Relaxed structures from a DFT study of Ti on In's site in In2O3 (Ia-3)

They can include metastable forms and reference structures, such as a clean host or a free molecule. Learned potentials proposed many of the starting structures, and made any amorphous part.

A periodic cell (In31O48Ti, charge +1), relaxed in r2SCAN:
80
Lattice="0 0 -10.1568 0 10.1568 0 10.1568 0 0" pbc="T T T"
Ti 0.003 0.008 -10.153
In 7.63 2.175 -10.144
In 2.535 2.882 -10.134
O 8.827 8.889 -9.338
O 3.684 1.353 -9.198
O 6.52 3.736 -9.189
O 1.418 6.471 -9.195
O 9.344 1.326 -8.897
O 0.96 3.684 -8.805
O 6.048 6.523 -8.829
O 4.058 8.744 -8.817
O 1.261 9.343 -8.832
O 6.471 0.964 -8.74
O 3.735 4.118 -8.727
O 8.812 6.093 -8.747
In 5.092 2.552 -7.958
In 0.014 7.632 -7.985
In 2.88 0.024 -7.624
In 2.199 5.093 -7.607
In 7.277 5.095 -7.622
In 7.979 10.136 -7.637
In 0.023 2.536 -7.277
In 5.059 7.619 -7.281
O 1.352 0.962 -6.474
O 8.825 4.108 -6.525
O 3.733 6.055 -6.497
O 9.191 8.736 -6.471
O 6.418 9.185 -6.524
O 4.117 1.431 -6.423
O 6.054 3.662 -6.425
O 0.969 6.521 -6.424
O 8.743 1.342 -6.101
O 6.494 6.421 -6.058
O 3.633 8.826 -6.051
O 1.43 3.736 -6.04
In 10.155 -0.001 -5.082
In 2.551 2.201 -5.065
In 7.618 2.878 -5.099
In 5.077 5.078 -5.081
In 10.155 5.079 -5.081
In 2.535 7.277 -5.064
In 7.602 7.955 -5.095
In 5.077 10.156 -5.08
O 6.522 1.33 -4.111
O 3.661 3.734 -4.104
O 8.724 6.421 -4.12
O 1.41 8.813 -4.067
O 0.963 1.419 -3.687
O 9.184 3.635 -3.739
O 6.421 4.101 -3.664
O 4.1 6.494 -3.737
O 6.038 8.725 -3.738
O 8.802 9.196 -3.687
O 3.734 0.97 -3.638
O 1.329 6.048 -3.636
In 5.094 2.537 -2.881
In 10.132 7.623 -2.882
In 7.955 5.064 -2.555
In 2.172 0.013 -2.528
In 2.877 5.06 -2.54
In 7.276 10.132 -2.537
In 10.136 2.523 -2.178
In 5.063 7.604 -2.204
O 1.341 4.058 -1.415
O 6.42 6.039 -1.434
O 9.195 6.472 -1.356
O 3.688 9.193 -1.424
O 8.89 0.819 -1.33
O 6.093 1.412 -1.346
O 4.107 3.634 -1.333
O 0.823 8.828 -1.271
O 8.735 3.687 -0.967
O 3.635 6.42 -0.974
O 6.472 8.803 -0.963
O 1.325 1.263 -0.814
In 5.077 -0.001 -0.003
In 5.077 5.079 -0.003
In 10.155 5.078 -0.003
In 7.622 7.277 -0.026
In 2.521 7.982 -0.023

A periodic cell (In31O48Ti, charge +1), relaxed in r2SCAN:
80
Lattice="0 0 -10.1568 0 10.1568 0 10.1568 0 0" pbc="T T T"
In 0.013 0.018 -10.155
In 2.561 7.968 -10.155
In 2.521 2.874 -10.141
In 5.076 10.151 -10.141
O 6.493 3.729 -9.179
O 1.425 6.466 -9.177
O 8.781 8.819 -9.185
O 3.511 1.225 -9.038
O 9.186 1.422 -8.818
O 0.965 3.674 -8.816
O 6.034 6.51 -8.834
O 4.056 8.803 -8.757
O 6.399 0.973 -8.731
O 3.735 4.067 -8.729
O 8.812 6.053 -8.732
O 1.443 9.292 -8.632
In 5.078 2.534 -7.937
In 0.003 7.617 -7.948
In 7.961 0 -7.619
In 2.198 5.078 -7.62
In 7.272 5.078 -7.62
Ti 2.867 10.155 -7.62
In 0.003 2.54 -7.291
In 5.078 7.622 -7.304
O 1.443 0.866 -6.606
O 4.057 1.352 -6.484
O 8.812 4.103 -6.508
O 3.735 6.088 -6.511
O 6.398 9.182 -6.509
O 6.034 3.646 -6.406
O 0.965 6.48 -6.424
O 9.185 8.733 -6.421
O 3.51 8.93 -6.203
O 8.782 1.336 -6.054
O 1.427 3.689 -6.063
O 6.494 6.426 -6.06
In 5.077 0.005 -5.099
In 2.561 2.187 -5.085
In 7.629 2.88 -5.08
In 5.084 5.095 -5.071
In 10.155 5.065 -5.079
In 2.521 7.282 -5.099
In 7.615 7.954 -5.073
In 0.013 10.137 -5.084
O 6.505 1.34 -4.124
O 3.66 3.74 -4.116
O 8.733 6.416 -4.113
O 1.439 8.812 -4.102
O 0.983 1.415 -3.773
O 4.094 6.53 -3.753
O 6.027 8.737 -3.751
O 3.747 0.958 -3.677
O 9.192 3.647 -3.741
O 6.422 4.11 -3.655
O 1.338 6.044 -3.663
O 8.818 9.181 -3.653
In 5.085 2.542 -2.887
In 0.004 7.614 -2.875
In 2.208 0 -2.542
In 7.272 -0.001 -2.541
In 2.874 5.077 -2.542
In 7.965 5.077 -2.542
In 0.003 2.541 -2.209
In 5.085 7.613 -2.195
O 8.818 0.973 -1.43
O 1.337 4.111 -1.421
O 6.423 6.045 -1.429
O 3.746 9.197 -1.407
O 6.027 1.418 -1.332
O 4.094 3.626 -1.33
O 9.192 6.508 -1.342
O 0.983 8.74 -1.31
O 1.44 1.344 -0.98
O 8.734 3.739 -0.971
O 3.66 6.415 -0.968
O 6.505 8.815 -0.958
In 7.615 2.202 -0.01
In 5.084 5.061 -0.013
In 10.155 5.09 -0.005
In 7.629 7.275 -0.003

A periodic cell (In31O48Ti, charge +1), relaxed in HSE06:
80
Lattice="0 0 -10.1568 0 10.1568 0 10.1568 0 0" pbc="T T T"
In 0.017 0.018 -10.151
In 2.557 7.971 -10.153
In 2.523 2.868 -10.139
In 5.078 10.15 -10.143
O 6.49 3.729 -9.178
O 1.422 6.468 -9.174
O 8.785 8.817 -9.182
O 3.515 1.219 -9.029
O 9.183 1.422 -8.818
O 0.967 3.679 -8.817
O 6.037 6.508 -8.83
O 4.057 8.806 -8.756
O 6.4 0.974 -8.733
O 3.732 4.063 -8.731
O 8.81 6.057 -8.734
O 1.452 9.29 -8.631
In 5.077 2.534 -7.938
In 0.005 7.618 -7.948
Ti 2.86 -0.001 -7.62
In 7.966 -0.001 -7.62
In 2.199 5.078 -7.62
In 7.272 5.077 -7.619
In 0.007 2.536 -7.292
In 5.078 7.622 -7.302
O 1.452 0.865 -6.607
O 4.058 1.348 -6.484
O 8.811 4.098 -6.506
O 3.732 6.093 -6.509
O 6.4 9.181 -6.507
O 6.036 3.646 -6.41
O 0.968 6.477 -6.423
O 9.182 8.733 -6.422
O 3.513 8.936 -6.212
O 8.786 1.339 -6.057
O 1.422 3.688 -6.066
O 6.491 6.426 -6.062
In 5.078 0.006 -5.096
In 2.557 2.184 -5.088
In 7.627 2.88 -5.079
In 5.082 5.091 -5.073
In 10.154 5.065 -5.077
In 2.523 7.287 -5.101
In 7.614 7.951 -5.072
In 0.017 10.137 -5.088
O 6.504 1.341 -4.12
O 3.659 3.736 -4.114
O 8.735 6.417 -4.109
O 1.435 8.809 -4.099
O 0.984 1.411 -3.772
O 4.092 6.526 -3.755
O 3.744 0.961 -3.682
O 9.188 3.65 -3.739
O 6.42 4.107 -3.657
O 1.34 6.048 -3.666
O 6.031 8.741 -3.75
O 8.818 9.181 -3.659
In 5.083 2.542 -2.885
In 0.002 7.615 -2.874
In 2.208 -0.001 -2.541
In 2.875 5.078 -2.542
In 7.961 5.078 -2.542
In 7.275 10.155 -2.541
In 0.003 2.54 -2.209
In 5.083 7.613 -2.199
O 8.818 0.975 -1.424
O 1.341 4.107 -1.417
O 6.421 6.048 -1.426
O 3.745 9.194 -1.403
O 6.031 1.414 -1.334
O 4.091 3.63 -1.329
O 9.189 6.506 -1.344
O 0.984 8.744 -1.311
O 1.436 1.345 -0.984
O 8.735 3.739 -0.974
O 3.66 6.419 -0.97
O 6.503 8.814 -0.963
In 7.615 2.203 -0.01
In 5.081 5.064 -0.011
In 10.154 5.091 -0.006
In 7.628 7.276 -0.004

A periodic cell (In31O48Ti, net moment 1 μB), relaxed in HSE06:
80
Lattice="0 0 -10.1568 0 10.1568 0 10.1568 0 0" pbc="T T T"
In 0.014 0.02 -10.155
In 2.561 7.968 -10.155
In 2.52 2.874 -10.142
In 5.078 10.151 -10.144
O 6.491 3.729 -9.178
O 1.423 6.47 -9.174
O 8.789 8.818 -9.182
O 3.511 1.221 -9.031
O 9.184 1.42 -8.817
O 0.967 3.677 -8.816
O 6.036 6.509 -8.832
O 4.054 8.809 -8.755
O 6.399 0.975 -8.733
O 3.733 4.063 -8.731
O 8.811 6.055 -8.735
O 1.452 9.294 -8.628
In 5.079 2.534 -7.937
In 0.002 7.615 -7.946
In 7.962 -0.001 -7.62
In 2.198 5.078 -7.62
In 7.272 5.077 -7.621
Ti 2.868 10.156 -7.62
In 0.002 2.541 -7.294
In 5.079 7.622 -7.304
O 1.451 0.864 -6.61
O 4.054 1.349 -6.485
O 8.81 4.1 -6.506
O 3.733 6.094 -6.509
O 6.398 9.181 -6.506
O 6.035 3.646 -6.408
O 0.967 6.477 -6.424
O 9.184 8.735 -6.422
O 3.508 8.935 -6.212
O 8.789 1.337 -6.057
O 1.423 3.686 -6.065
O 6.492 6.426 -6.063
In 5.077 0.005 -5.097
In 2.56 2.187 -5.084
In 7.63 2.879 -5.08
In 5.083 5.094 -5.072
In 10.154 5.066 -5.078
In 2.52 7.282 -5.098
In 7.614 7.952 -5.074
In 0.014 10.135 -5.084
O 6.503 1.342 -4.122
O 3.662 3.738 -4.114
O 8.735 6.417 -4.11
O 1.437 8.81 -4.099
O 0.985 1.412 -3.774
O 4.091 6.526 -3.753
O 3.746 0.96 -3.681
O 9.19 3.651 -3.74
O 6.423 4.107 -3.659
O 1.338 6.046 -3.664
O 6.03 8.739 -3.75
O 8.817 9.179 -3.656
In 5.085 2.542 -2.886
In 0.003 7.614 -2.873
In 2.209 -0.001 -2.542
In 7.273 -0.001 -2.541
In 2.873 5.078 -2.541
In 7.963 5.078 -2.542
In 0.003 2.541 -2.209
In 5.085 7.612 -2.197
O 8.816 0.977 -1.427
O 1.338 4.109 -1.419
O 6.423 6.047 -1.425
O 3.746 9.194 -1.404
O 6.03 1.415 -1.333
O 4.091 3.629 -1.33
O 9.19 6.505 -1.343
O 0.985 8.743 -1.308
O 1.438 1.345 -0.984
O 8.735 3.738 -0.974
O 3.662 6.417 -0.969
O 6.503 8.813 -0.96
In 7.615 2.203 -0.01
In 5.083 5.062 -0.011
In 10.154 5.089 -0.005
In 7.629 7.276 -0.003

A periodic cell (In31O48Ti, charge +1), relaxed in DD-RSH-CAM:
80
Lattice="0 0 -10.1568 0 10.1568 0 10.1568 0 0" pbc="T T T"
In 2.555 7.974 -10.153
In 0.018 0.02 -10.15
In 2.519 2.871 -10.14
In 5.08 10.149 -10.146
O 6.483 3.726 -9.176
O 1.416 6.473 -9.172
O 8.794 8.813 -9.18
O 3.521 1.222 -9.026
O 9.181 1.417 -8.814
O 0.968 3.686 -8.813
O 6.038 6.503 -8.825
O 4.057 8.815 -8.751
O 6.403 0.975 -8.739
O 3.726 4.06 -8.737
O 8.806 6.059 -8.74
O 1.464 9.291 -8.633
In 5.077 2.534 -7.941
In 0.006 7.617 -7.948
Ti 2.869 -0.001 -7.62
In 7.97 -0.001 -7.62
In 2.196 5.078 -7.62
In 7.27 5.078 -7.619
In 0.007 2.537 -7.292
In 5.077 7.621 -7.299
O 1.465 0.864 -6.605
O 4.058 1.339 -6.489
O 8.806 4.096 -6.5
O 3.727 6.096 -6.503
O 6.403 9.18 -6.5
O 6.038 3.651 -6.415
O 0.968 6.47 -6.427
O 9.18 8.739 -6.426
O 3.519 8.934 -6.216
O 8.794 1.343 -6.06
O 1.416 3.683 -6.067
O 6.484 6.429 -6.063
In 5.08 0.006 -5.094
In 2.555 2.182 -5.088
In 7.628 2.881 -5.079
In 5.081 5.09 -5.074
In 10.152 5.065 -5.077
In 2.519 7.284 -5.1
In 7.615 7.952 -5.073
In 0.018 10.135 -5.09
O 6.498 1.347 -4.117
O 3.665 3.731 -4.112
O 8.74 6.42 -4.107
O 1.428 8.804 -4.096
O 0.985 1.404 -3.769
O 4.089 6.518 -3.751
O 3.74 0.964 -3.689
O 9.186 3.656 -3.735
O 6.424 4.105 -3.663
O 1.343 6.049 -3.671
O 6.034 8.747 -3.745
O 8.813 9.178 -3.666
In 5.083 2.543 -2.886
In 0.001 7.614 -2.875
In 2.206 -0.001 -2.541
In 2.876 5.078 -2.542
In 7.961 5.078 -2.542
In 7.275 10.156 -2.541
In 0.002 2.541 -2.208
In 5.083 7.613 -2.198
O 8.814 0.977 -1.417
O 1.343 4.106 -1.411
O 6.424 6.05 -1.419
O 3.741 9.192 -1.395
O 6.034 1.408 -1.338
O 4.089 3.637 -1.332
O 9.186 6.499 -1.348
O 0.985 8.751 -1.313
O 1.429 1.351 -0.987
O 8.74 3.735 -0.977
O 3.666 6.424 -0.971
O 6.497 8.808 -0.965
In 7.615 2.202 -0.01
In 5.081 5.065 -0.01
In 10.152 5.091 -0.007
In 7.628 7.274 -0.004

A periodic cell (In31O48Ti, net moment 1 μB), relaxed in DD-RSH-CAM:
80
Lattice="0 0 -10.1568 0 10.1568 0 10.1568 0 0" pbc="T T T"
In 0.015 0.022 -10.154
In 2.56 7.97 -10.155
In 2.515 2.878 -10.144
In 5.08 10.15 -10.146
O 6.484 3.726 -9.177
O 1.416 6.475 -9.172
O 8.799 8.814 -9.18
O 3.517 1.224 -9.029
O 9.182 1.413 -8.813
O 0.968 3.684 -8.812
O 6.038 6.505 -8.827
O 4.054 8.817 -8.75
O 6.402 0.976 -8.739
O 3.727 4.059 -8.737
O 8.806 6.057 -8.741
O 1.464 9.295 -8.63
In 5.079 2.535 -7.94
In 0.002 7.614 -7.945
In 7.965 -0.001 -7.62
In 2.195 5.078 -7.62
In 7.27 5.077 -7.621
Ti 2.879 10.156 -7.62
In 0.001 2.542 -7.295
In 5.078 7.62 -7.301
O 1.463 0.863 -6.609
O 4.053 1.34 -6.49
O 8.805 4.098 -6.499
O 3.727 6.097 -6.503
O 6.4 9.179 -6.5
O 6.037 3.651 -6.413
O 0.968 6.47 -6.427
O 9.181 8.741 -6.426
O 3.514 8.931 -6.214
O 8.799 1.341 -6.059
O 1.416 3.68 -6.067
O 6.485 6.429 -6.064
In 5.08 0.006 -5.094
In 2.559 2.184 -5.084
In 7.63 2.88 -5.08
In 5.082 5.092 -5.073
In 10.153 5.065 -5.078
In 2.516 7.278 -5.097
In 7.614 7.953 -5.074
In 0.015 10.133 -5.085
O 6.497 1.347 -4.119
O 3.668 3.732 -4.112
O 8.741 6.421 -4.107
O 1.43 8.805 -4.097
O 0.987 1.405 -3.771
O 3.742 0.963 -3.688
O 9.187 3.657 -3.736
O 6.426 4.105 -3.665
O 1.34 6.047 -3.668
O 4.089 6.519 -3.75
O 6.032 8.745 -3.745
O 8.812 9.176 -3.663
In 5.084 2.543 -2.886
In 0.002 7.614 -2.874
In 2.207 -0.001 -2.542
In 7.272 -0.001 -2.541
In 2.874 5.078 -2.541
In 7.963 5.077 -2.542
In 0.002 2.542 -2.209
In 5.084 7.612 -2.196
O 8.812 0.979 -1.42
O 1.34 4.109 -1.414
O 6.426 6.049 -1.419
O 3.741 9.192 -1.396
O 6.033 1.409 -1.338
O 4.089 3.637 -1.334
O 9.187 6.499 -1.347
O 0.987 8.751 -1.311
O 1.431 1.35 -0.987
O 8.74 3.734 -0.977
O 3.668 6.422 -0.97
O 6.497 8.808 -0.963
In 7.615 2.202 -0.009
In 5.082 5.063 -0.01
In 10.153 5.089 -0.005
In 7.63 7.275 -0.002
